Relaxed structures: MgCd2Zn2O5

Biaxial strain was applied to MgCd2Zn2O5 in the (10-10) plane. Positive strain is tensile. Indices refer to the conventional cell of the ordered crystal (R3m). The atoms and the rest of the lattice relaxed, so that the only stress is the imposed one.

MgCd2Zn2O5 (R3m), relaxed in HSE06 (our DFT code):
{"group": "R3m", "cell": {"a": 3.347, "c": 41.909}, "sites": [["Cd", "3a", 0, 0, 0.0024], ["Cd", "3a", 0, 0, 0.2], ["Mg", "3a", 0, 0, 0.5999], ["O", "3a", 0, 0, 0.0547], ["O", "3a", 0, 0, 0.2523], ["O", "3a", 0, 0, 0.4497], ["O", "3a", 0, 0, 0.6464], ["O", "3a", 0, 0, 0.8442], ["Zn", "3a", 0, 0, 0.4028], ["Zn", "3a", 0, 0, 0.7977]]}

MgCd2Zn2O5 (R3m), relaxed in PBEsol (our DFT code):
{"group": "R3m", "cell": {"a": 3.328, "c": 41.864}, "sites": [["Cd", "3a", 0, 0, 0.0029], ["Cd", "3a", 0, 0, 0.2001], ["Mg", "3a", 0, 0, 0.5997], ["O", "3a", 0, 0, 0.0551], ["O", "3a", 0, 0, 0.2522], ["O", "3a", 0, 0, 0.4497], ["O", "3a", 0, 0, 0.6463], ["O", "3a", 0, 0, 0.8436], ["Zn", "3a", 0, 0, 0.4029], ["Zn", "3a", 0, 0, 0.7974]]}

MgCd2Zn2O5 (R3m), relaxed in optPBE-vdW (VASP):
{"group": "R3m", "cell": {"a": 3.389, "c": 42.645}, "sites": [["Cd", "3a", 0, 0, 0.0025], ["Cd", "3a", 0, 0, 0.2003], ["Mg", "3a", 0, 0, 0.5998], ["O", "3a", 0, 0, 0.0549], ["O", "3a", 0, 0, 0.2527], ["O", "3a", 0, 0, 0.4496], ["O", "3a", 0, 0, 0.6458], ["O", "3a", 0, 0, 0.8438], ["Zn", "3a", 0, 0, 0.4029], ["Zn", "3a", 0, 0, 0.7976]]}

MgCd2Zn2O5 (R3m), relaxed in r2SCAN+rVV10 (our DFT code):
{"group": "R3m", "cell": {"a": 3.318, "c": 41.918}, "sites": [["Cd", "3a", 0, 0, 0.7998], ["Cd", "3a", 0, 0, 0.997], ["Mg", "3a", 0, 0, 0.4001], ["O", "3a", 0, 0, 0.1566], ["O", "3a", 0, 0, 0.3539], ["O", "3a", 0, 0, 0.5504], ["O", "3a", 0, 0, 0.7477], ["O", "3a", 0, 0, 0.9449], ["Zn", "3a", 0, 0, 0.2026], ["Zn", "3a", 0, 0, 0.597]]}

MgCd2Zn2O5 (R3m), relaxed in HISS (our DFT code):
{"group": "R3m", "cell": {"a": 3.329, "c": 41.65}, "sites": [["Cd", "3a", 0, 0, 0.8002], ["Cd", "3a", 0, 0, 0.9976], ["Mg", "3a", 0, 0, 0.4], ["O", "3a", 0, 0, 0.1558], ["O", "3a", 0, 0, 0.3534], ["O", "3a", 0, 0, 0.5503], ["O", "3a", 0, 0, 0.7479], ["O", "3a", 0, 0, 0.9453], ["Zn", "3a", 0, 0, 0.2023], ["Zn", "3a", 0, 0, 0.5971]]}

MgCd2Zn2O5 (R3m), relaxed in LDA (CP2K):
{"group": "R3m", "cell": {"a": 3.306, "c": 41.649}, "sites": [["Cd", "3a", 0, 0, 0.7999], ["Cd", "3a", 0, 0, 0.9969], ["Mg", "3a", 0, 0, 0.4002], ["O", "3a", 0, 0, 0.1567], ["O", "3a", 0, 0, 0.3536], ["O", "3a", 0, 0, 0.5504], ["O", "3a", 0, 0, 0.7479], ["O", "3a", 0, 0, 0.9446], ["Zn", "3a", 0, 0, 0.2028], ["Zn", "3a", 0, 0, 0.597]]}

MgCd2Zn2O5 (R3m), -2% biaxial strain in the (10-10) plane, relaxed in HSE06 (our DFT code):
{"group": "Cm", "cell": {"a": 5.932, "b": 3.28, "c": 13.883, "beta": 99.7}, "sites": [["Cd", "2a", 0.197, 0, 0.5991], ["Cd", "2a", 0.4995, 0.5, 0.0063], ["Mg", "2a", 0.0989, 0.5, 0.799], ["O", "2a", 0.0572, 0, 0.1653], ["O", "2a", 0.1478, 0.5, 0.9399], ["O", "2a", 0.2545, 0, 0.758], ["O", "2a", 0.3455, 0.5, 0.5332], ["O", "2a", 0.4515, 0, 0.35], ["Zn", "2a", 0.296, 0.5, 0.3917], ["Zn", "2a", 0.4021, 0, 0.2076]]}

MgCd2Zn2O5 (R3m), -2% biaxial strain in the (10-10) plane, relaxed in PBEsol (our DFT code):
{"group": "Cm", "cell": {"a": 5.909, "b": 3.262, "c": 13.871, "beta": 99.75}, "sites": [["Cd", "2a", 0.1966, 0, 0.5994], ["Cd", "2a", 0.4997, 0.5, 0.0079], ["Mg", "2a", 0.0988, 0.5, 0.7983], ["O", "2a", 0.0585, 0, 0.1668], ["O", "2a", 0.1475, 0.5, 0.9398], ["O", "2a", 0.255, 0, 0.7579], ["O", "2a", 0.3445, 0.5, 0.5315], ["O", "2a", 0.4517, 0, 0.35], ["Zn", "2a", 0.2954, 0.5, 0.3908], ["Zn", "2a", 0.4023, 0, 0.2077]]}

MgCd2Zn2O5 (R3m), -2% biaxial strain in the (10-10) plane, relaxed in r2SCAN (our DFT code):
{"group": "Cm", "cell": {"a": 5.914, "b": 3.265, "c": 13.914, "beta": 99.75}, "sites": [["Cd", "2a", 0.0002, 0, 0.0078], ["Cd", "2a", 0.1968, 0, 0.5993], ["Mg", "2a", 0.0989, 0.5, 0.7988], ["O", "2a", 0.058, 0, 0.1667], ["O", "2a", 0.1477, 0.5, 0.9393], ["O", "2a", 0.2548, 0, 0.7581], ["O", "2a", 0.3445, 0.5, 0.5313], ["O", "2a", 0.4516, 0, 0.3498], ["Zn", "2a", 0.2953, 0.5, 0.3909], ["Zn", "2a", 0.4021, 0, 0.2081]]}

MgCd2Zn2O5 (R3m), -2% biaxial strain in the (10-10) plane, relaxed in r2SCAN+rVV10 (our DFT code):
{"group": "Cm", "cell": {"a": 5.894, "b": 3.251, "c": 13.89, "beta": 99.81}, "sites": [["Cd", "2a", 0.0006, 0, 0.0082], ["Cd", "2a", 0.1969, 0, 0.5994], ["Mg", "2a", 0.099, 0.5, 0.7988], ["O", "2a", 0.0579, 0, 0.1669], ["O", "2a", 0.1479, 0.5, 0.9392], ["O", "2a", 0.255, 0, 0.7581], ["O", "2a", 0.3444, 0.5, 0.5309], ["O", "2a", 0.4515, 0, 0.3498], ["Zn", "2a", 0.2951, 0.5, 0.3907], ["Zn", "2a", 0.4018, 0, 0.2081]]}

MgCd2Zn2O5 (R3m), -2% biaxial strain in the (10-10) plane, relaxed in HISS (our DFT code):
{"group": "Cm", "cell": {"a": 5.9, "b": 3.262, "c": 13.799, "beta": 99.73}, "sites": [["Cd", "2a", 0.0003, 0, 0.9937], ["Cd", "2a", 0.303, 0.5, 0.4014], ["Mg", "2a", 0.401, 0, 0.2008], ["O", "2a", 0.0486, 0.5, 0.65], ["O", "2a", 0.1544, 0, 0.4668], ["O", "2a", 0.2457, 0.5, 0.2426], ["O", "2a", 0.3519, 0, 0.0595], ["O", "2a", 0.4431, 0.5, 0.8347], ["Zn", "2a", 0.0981, 0.5, 0.7922], ["Zn", "2a", 0.2041, 0, 0.6082]]}

MgCd2Zn2O5 (R3m), -1% biaxial strain in the (10-10) plane, relaxed in HSE06 (our DFT code):
{"group": "Cm", "cell": {"a": 5.864, "b": 3.313, "c": 13.992, "beta": 98.8}, "sites": [["Cd", "2a", 0.3014, 0.5, 0.4004], ["Cd", "2a", 0.4991, 0.5, 0.9933], ["Mg", "2a", 0.4005, 0, 0.2006], ["O", "2a", 0.0494, 0.5, 0.6505], ["O", "2a", 0.1552, 0, 0.4672], ["O", "2a", 0.2466, 0.5, 0.2425], ["O", "2a", 0.353, 0, 0.0606], ["O", "2a", 0.4442, 0.5, 0.8354], ["Zn", "2a", 0.0976, 0.5, 0.7919], ["Zn", "2a", 0.2031, 0, 0.6076]]}

MgCd2Zn2O5 (R3m), -1% biaxial strain in the (10-10) plane, relaxed in PBEsol (our DFT code):
{"group": "Cm", "cell": {"a": 5.837, "b": 3.295, "c": 13.978, "beta": 98.83}, "sites": [["Cd", "2a", 0.0012, 0, 0.0084], ["Cd", "2a", 0.1985, 0, 0.5999], ["Mg", "2a", 0.0994, 0.5, 0.7987], ["O", "2a", 0.0566, 0, 0.166], ["O", "2a", 0.1468, 0.5, 0.9394], ["O", "2a", 0.2537, 0, 0.7572], ["O", "2a", 0.3441, 0.5, 0.5312], ["O", "2a", 0.4507, 0, 0.3495], ["Zn", "2a", 0.2965, 0.5, 0.3915], ["Zn", "2a", 0.4025, 0, 0.2082]]}

MgCd2Zn2O5 (R3m), -1% biaxial strain in the (10-10) plane, relaxed in r2SCAN (our DFT code):
{"group": "Cm", "cell": {"a": 5.842, "b": 3.298, "c": 14.021, "beta": 98.81}, "sites": [["Cd", "2a", 0.0016, 0, 0.0082], ["Cd", "2a", 0.1985, 0, 0.5998], ["Mg", "2a", 0.0995, 0.5, 0.7992], ["O", "2a", 0.0564, 0, 0.166], ["O", "2a", 0.1469, 0.5, 0.9389], ["O", "2a", 0.2535, 0, 0.7575], ["O", "2a", 0.3441, 0.5, 0.5309], ["O", "2a", 0.4506, 0, 0.3493], ["Zn", "2a", 0.2965, 0.5, 0.3916], ["Zn", "2a", 0.4025, 0, 0.2086]]}

MgCd2Zn2O5 (R3m), -1% biaxial strain in the (10-10) plane, relaxed in r2SCAN+rVV10 (our DFT code):
{"group": "Cm", "cell": {"a": 5.82, "b": 3.284, "c": 13.996, "beta": 98.84}, "sites": [["Cd", "2a", 0.0018, 0, 0.0086], ["Cd", "2a", 0.1986, 0, 0.6], ["Mg", "2a", 0.0995, 0.5, 0.7992], ["O", "2a", 0.0564, 0, 0.1661], ["O", "2a", 0.1469, 0.5, 0.9387], ["O", "2a", 0.2536, 0, 0.7575], ["O", "2a", 0.3439, 0.5, 0.5306], ["O", "2a", 0.4505, 0, 0.3492], ["Zn", "2a", 0.2963, 0.5, 0.3915], ["Zn", "2a", 0.4024, 0, 0.2086]]}

MgCd2Zn2O5 (R3m), -1% biaxial strain in the (10-10) plane, relaxed in HISS (our DFT code):
{"group": "Cm", "cell": {"a": 5.832, "b": 3.295, "c": 13.906, "beta": 98.82}, "sites": [["Cd", "2a", 0.0011, 0, 0.0068], ["Cd", "2a", 0.1985, 0, 0.5991], ["Mg", "2a", 0.0996, 0.5, 0.7996], ["O", "2a", 0.0557, 0, 0.1646], ["O", "2a", 0.1473, 0.5, 0.9401], ["O", "2a", 0.2532, 0, 0.7568], ["O", "2a", 0.3449, 0.5, 0.5328], ["O", "2a", 0.4505, 0, 0.3495], ["Zn", "2a", 0.2969, 0.5, 0.3924], ["Zn", "2a", 0.4024, 0, 0.2082]]}

MgCd2Zn2O5 (R3m), +1% biaxial strain in the (10-10) plane, relaxed in HSE06 (our DFT code):
{"group": "Cm", "cell": {"a": 5.732, "b": 3.38, "c": 14.212, "beta": 96.95}, "sites": [["Cd", "2a", 0.2987, 0.5, 0.3996], ["Cd", "2a", 0.4962, 0.5, 0.9926], ["Mg", "2a", 0.3998, 0, 0.1999], ["O", "2a", 0.0511, 0.5, 0.6514], ["O", "2a", 0.1565, 0, 0.4677], ["O", "2a", 0.2488, 0.5, 0.2435], ["O", "2a", 0.3542, 0, 0.0612], ["O", "2a", 0.4462, 0.5, 0.8365], ["Zn", "2a", 0.0968, 0.5, 0.7911], ["Zn", "2a", 0.2017, 0, 0.6064]]}

MgCd2Zn2O5 (R3m), +1% biaxial strain in the (10-10) plane, relaxed in PBEsol (our DFT code):
{"group": "Cm", "cell": {"a": 5.695, "b": 3.362, "c": 14.193, "beta": 96.82}, "sites": [["Cd", "2a", 0.2985, 0.5, 0.3993], ["Cd", "2a", 0.4954, 0.5, 0.9909], ["Mg", "2a", 0.4, 0, 0.2005], ["O", "2a", 0.0513, 0.5, 0.6515], ["O", "2a", 0.1569, 0, 0.4693], ["O", "2a", 0.2493, 0.5, 0.2439], ["O", "2a", 0.354, 0, 0.0614], ["O", "2a", 0.4461, 0.5, 0.8352], ["Zn", "2a", 0.0967, 0.5, 0.7908], ["Zn", "2a", 0.2019, 0, 0.6071]]}

MgCd2Zn2O5 (R3m), +1% biaxial strain in the (10-10) plane, relaxed in r2SCAN (our DFT code):
{"group": "Cm", "cell": {"a": 5.701, "b": 3.365, "c": 14.237, "beta": 96.81}, "sites": [["Cd", "2a", 0.2986, 0.5, 0.3994], ["Cd", "2a", 0.4958, 0.5, 0.9911], ["Mg", "2a", 0.3999, 0, 0.2], ["O", "2a", 0.0513, 0.5, 0.6516], ["O", "2a", 0.157, 0, 0.4696], ["O", "2a", 0.249, 0.5, 0.2436], ["O", "2a", 0.3544, 0, 0.0619], ["O", "2a", 0.4459, 0.5, 0.8353], ["Zn", "2a", 0.0964, 0.5, 0.7905], ["Zn", "2a", 0.2018, 0, 0.607]]}

MgCd2Zn2O5 (R3m), +1% biaxial strain in the (10-10) plane, relaxed in r2SCAN+rVV10 (our DFT code):
{"group": "Cm", "cell": {"a": 5.674, "b": 3.351, "c": 14.207, "beta": 96.72}, "sites": [["Cd", "2a", 0.2986, 0.5, 0.3992], ["Cd", "2a", 0.4958, 0.5, 0.9907], ["Mg", "2a", 0.4, 0, 0.2], ["O", "2a", 0.0513, 0.5, 0.6517], ["O", "2a", 0.1571, 0, 0.4699], ["O", "2a", 0.2491, 0.5, 0.2437], ["O", "2a", 0.3544, 0, 0.0621], ["O", "2a", 0.4457, 0.5, 0.8352], ["Zn", "2a", 0.0963, 0.5, 0.7904], ["Zn", "2a", 0.2018, 0, 0.6071]]}

MgCd2Zn2O5 (R3m), +1% biaxial strain in the (10-10) plane, relaxed in HISS (our DFT code):
{"group": "Cm", "cell": {"a": 5.7, "b": 3.362, "c": 14.123, "beta": 96.93}, "sites": [["Cd", "2a", 0.299, 0.5, 0.4002], ["Cd", "2a", 0.4962, 0.5, 0.9925], ["Mg", "2a", 0.3997, 0, 0.1997], ["O", "2a", 0.0511, 0.5, 0.6514], ["O", "2a", 0.1566, 0, 0.4677], ["O", "2a", 0.249, 0.5, 0.2443], ["O", "2a", 0.354, 0, 0.0606], ["O", "2a", 0.446, 0.5, 0.8365], ["Zn", "2a", 0.0966, 0.5, 0.7909], ["Zn", "2a", 0.2017, 0, 0.6064]]}

MgCd2Zn2O5 (R3m), +2% biaxial strain in the (10-10) plane, relaxed in HSE06 (our DFT code):
{"group": "Cm", "cell": {"a": 5.668, "b": 3.414, "c": 14.323, "beta": 96.0}, "sites": [["Cd", "2a", 0.2976, 0.5, 0.3994], ["Cd", "2a", 0.4947, 0.5, 0.9924], ["Mg", "2a", 0.3996, 0, 0.1996], ["O", "2a", 0.052, 0.5, 0.6517], ["O", "2a", 0.1573, 0, 0.4679], ["O", "2a", 0.2499, 0.5, 0.244], ["O", "2a", 0.3545, 0, 0.0615], ["O", "2a", 0.4469, 0.5, 0.837], ["Zn", "2a", 0.0963, 0.5, 0.7907], ["Zn", "2a", 0.2013, 0, 0.6059]]}

MgCd2Zn2O5 (R3m), +2% biaxial strain in the (10-10) plane, relaxed in PBEsol (our DFT code):
{"group": "Cm", "cell": {"a": 5.624, "b": 3.395, "c": 14.3, "beta": 95.73}, "sites": [["Cd", "2a", 0.2974, 0.5, 0.399], ["Cd", "2a", 0.4935, 0.5, 0.9907], ["Mg", "2a", 0.4001, 0, 0.2002], ["O", "2a", 0.0523, 0.5, 0.6519], ["O", "2a", 0.1576, 0, 0.4696], ["O", "2a", 0.2509, 0.5, 0.2444], ["O", "2a", 0.3538, 0, 0.0617], ["O", "2a", 0.4468, 0.5, 0.8358], ["Zn", "2a", 0.0961, 0.5, 0.7903], ["Zn", "2a", 0.2014, 0, 0.6065]]}

MgCd2Zn2O5 (R3m), +2% biaxial strain in the (10-10) plane, relaxed in r2SCAN (our DFT code):
{"group": "Cm", "cell": {"a": 5.632, "b": 3.398, "c": 14.345, "beta": 95.75}, "sites": [["Cd", "2a", 0.2974, 0.5, 0.3991], ["Cd", "2a", 0.4944, 0.5, 0.9909], ["Mg", "2a", 0.3998, 0, 0.1997], ["O", "2a", 0.0522, 0.5, 0.652], ["O", "2a", 0.1576, 0, 0.4698], ["O", "2a", 0.2503, 0.5, 0.2441], ["O", "2a", 0.3546, 0, 0.0622], ["O", "2a", 0.4466, 0.5, 0.8358], ["Zn", "2a", 0.0958, 0.5, 0.79], ["Zn", "2a", 0.2013, 0, 0.6064]]}

MgCd2Zn2O5 (R3m), +2% biaxial strain in the (10-10) plane, relaxed in optPBE-vdW (VASP):
{"group": "Cm", "cell": {"a": 5.736, "b": 3.457, "c": 14.573, "beta": 95.93}, "sites": [["Cd", "2a", 0.0056, 0, 0.008], ["Cd", "2a", 0.2031, 0, 0.6017], ["Mg", "2a", 0.1001, 0.5, 0.8001], ["O", "2a", 0.0531, 0, 0.1635], ["O", "2a", 0.1451, 0.5, 0.9368], ["O", "2a", 0.25, 0, 0.7573], ["O", "2a", 0.3427, 0.5, 0.5311], ["O", "2a", 0.4479, 0, 0.3481], ["Zn", "2a", 0.2987, 0.5, 0.394], ["Zn", "2a", 0.4037, 0, 0.2095]]}

MgCd2Zn2O5 (R3m), +2% biaxial strain in the (10-10) plane, relaxed in r2SCAN+rVV10 (our DFT code):
{"group": "Cm", "cell": {"a": 5.603, "b": 3.384, "c": 14.313, "beta": 95.57}, "sites": [["Cd", "2a", 0.2976, 0.5, 0.3988], ["Cd", "2a", 0.4944, 0.5, 0.9905], ["Mg", "2a", 0.4001, 0, 0.1997], ["O", "2a", 0.0522, 0.5, 0.6522], ["O", "2a", 0.1577, 0, 0.4701], ["O", "2a", 0.2506, 0.5, 0.2442], ["O", "2a", 0.3545, 0, 0.0624], ["O", "2a", 0.4462, 0.5, 0.8358], ["Zn", "2a", 0.0955, 0.5, 0.79], ["Zn", "2a", 0.2012, 0, 0.6065]]}

MgCd2Zn2O5 (R3m), +2% biaxial strain in the (10-10) plane, relaxed in HISS (our DFT code):
{"group": "Cm", "cell": {"a": 5.636, "b": 3.395, "c": 14.233, "beta": 95.96}, "sites": [["Cd", "2a", 0.2981, 0.5, 0.3999], ["Cd", "2a", 0.4947, 0.5, 0.9922], ["Mg", "2a", 0.3995, 0, 0.1994], ["O", "2a", 0.0519, 0.5, 0.6517], ["O", "2a", 0.1575, 0, 0.4679], ["O", "2a", 0.2501, 0.5, 0.2447], ["O", "2a", 0.3543, 0, 0.0608], ["O", "2a", 0.4465, 0.5, 0.8369], ["Zn", "2a", 0.0961, 0.5, 0.7905], ["Zn", "2a", 0.2013, 0, 0.6059]]}

MgCd2Zn2O5 (R3m), +2% biaxial strain in the (10-10) plane, relaxed in LDA (CP2K):
{"group": "Cm", "cell": {"a": 5.581, "b": 3.372, "c": 14.225, "beta": 95.69}, "sites": [["Cd", "2a", 0.2973, 0.5, 0.3989], ["Cd", "2a", 0.4924, 0.5, 0.99], ["Mg", "2a", 0.4002, 0, 0.2001], ["O", "2a", 0.0527, 0.5, 0.652], ["O", "2a", 0.158, 0, 0.4705], ["O", "2a", 0.2514, 0.5, 0.2447], ["O", "2a", 0.353, 0, 0.0616], ["O", "2a", 0.447, 0.5, 0.835], ["Zn", "2a", 0.0962, 0.5, 0.7901], ["Zn", "2a", 0.2017, 0, 0.6069]]}

MgCd2Zn2O5 (R3m), +2% biaxial strain in the (10-10) plane, other dimensions held, relaxed in HSE06 (our DFT code):
{"group": "Cm", "cell": {"a": 5.797, "b": 3.414, "c": 14.379, "beta": 97.72}, "sites": [["Cd", "2a", 0.2969, 0.5, 0.4002], ["Cd", "2a", 0.4946, 0.5, 0.9931], ["Mg", "2a", 0.3994, 0, 0.1997], ["O", "2a", 0.0517, 0.5, 0.6513], ["O", "2a", 0.1561, 0, 0.4673], ["O", "2a", 0.2493, 0.5, 0.2439], ["O", "2a", 0.3541, 0, 0.0608], ["O", "2a", 0.4484, 0.5, 0.8367], ["Zn", "2a", 0.0982, 0.5, 0.7909], ["Zn", "2a", 0.2015, 0, 0.606]]}

MgCd2Zn2O5 (R3m), +2% biaxial strain in the (10-10) plane, other dimensions held, relaxed in PBEsol (our DFT code):
{"group": "Cm", "cell": {"a": 5.765, "b": 3.395, "c": 14.363, "beta": 97.69}, "sites": [["Cd", "2a", 0.2966, 0.5, 0.4], ["Cd", "2a", 0.4938, 0.5, 0.9914], ["Mg", "2a", 0.3993, 0, 0.2004], ["O", "2a", 0.0519, 0.5, 0.6514], ["O", "2a", 0.1565, 0, 0.469], ["O", "2a", 0.2495, 0.5, 0.2443], ["O", "2a", 0.3541, 0, 0.0609], ["O", "2a", 0.4485, 0.5, 0.8354], ["Zn", "2a", 0.0982, 0.5, 0.7906], ["Zn", "2a", 0.2016, 0, 0.6067]]}

MgCd2Zn2O5 (R3m), +2% biaxial strain in the (10-10) plane, other dimensions held, relaxed in r2SCAN (our DFT code):
{"group": "Cm", "cell": {"a": 5.77, "b": 3.398, "c": 14.407, "beta": 97.67}, "sites": [["Cd", "2a", 0.2965, 0.5, 0.4001], ["Cd", "2a", 0.4937, 0.5, 0.9916], ["Mg", "2a", 0.3993, 0, 0.1999], ["O", "2a", 0.052, 0.5, 0.6515], ["O", "2a", 0.1566, 0, 0.4692], ["O", "2a", 0.2494, 0.5, 0.2439], ["O", "2a", 0.354, 0, 0.0614], ["O", "2a", 0.4487, 0.5, 0.8354], ["Zn", "2a", 0.0982, 0.5, 0.7903], ["Zn", "2a", 0.2016, 0, 0.6067]]}

MgCd2Zn2O5 (R3m), +2% biaxial strain in the (10-10) plane, other dimensions held, relaxed in r2SCAN+rVV10 (our DFT code):
{"group": "Cm", "cell": {"a": 5.746, "b": 3.384, "c": 14.379, "beta": 97.66}, "sites": [["Cd", "2a", 0.2963, 0.5, 0.3999], ["Cd", "2a", 0.4933, 0.5, 0.9912], ["Mg", "2a", 0.3993, 0, 0.1999], ["O", "2a", 0.0522, 0.5, 0.6516], ["O", "2a", 0.1566, 0, 0.4695], ["O", "2a", 0.2495, 0.5, 0.244], ["O", "2a", 0.3539, 0, 0.0616], ["O", "2a", 0.449, 0.5, 0.8353], ["Zn", "2a", 0.0983, 0.5, 0.7903], ["Zn", "2a", 0.2015, 0, 0.6068]]}

MgCd2Zn2O5 (R3m), +2% biaxial strain in the (10-10) plane, other dimensions held, relaxed in HISS (our DFT code):
{"group": "Cm", "cell": {"a": 5.765, "b": 3.395, "c": 14.291, "beta": 97.73}, "sites": [["Cd", "2a", 0.297, 0.5, 0.4008], ["Cd", "2a", 0.4946, 0.5, 0.9929], ["Mg", "2a", 0.3993, 0, 0.1996], ["O", "2a", 0.0517, 0.5, 0.6513], ["O", "2a", 0.156, 0, 0.4674], ["O", "2a", 0.2495, 0.5, 0.2446], ["O", "2a", 0.3539, 0, 0.0601], ["O", "2a", 0.4484, 0.5, 0.8366], ["Zn", "2a", 0.0981, 0.5, 0.7907], ["Zn", "2a", 0.2015, 0, 0.606]]}
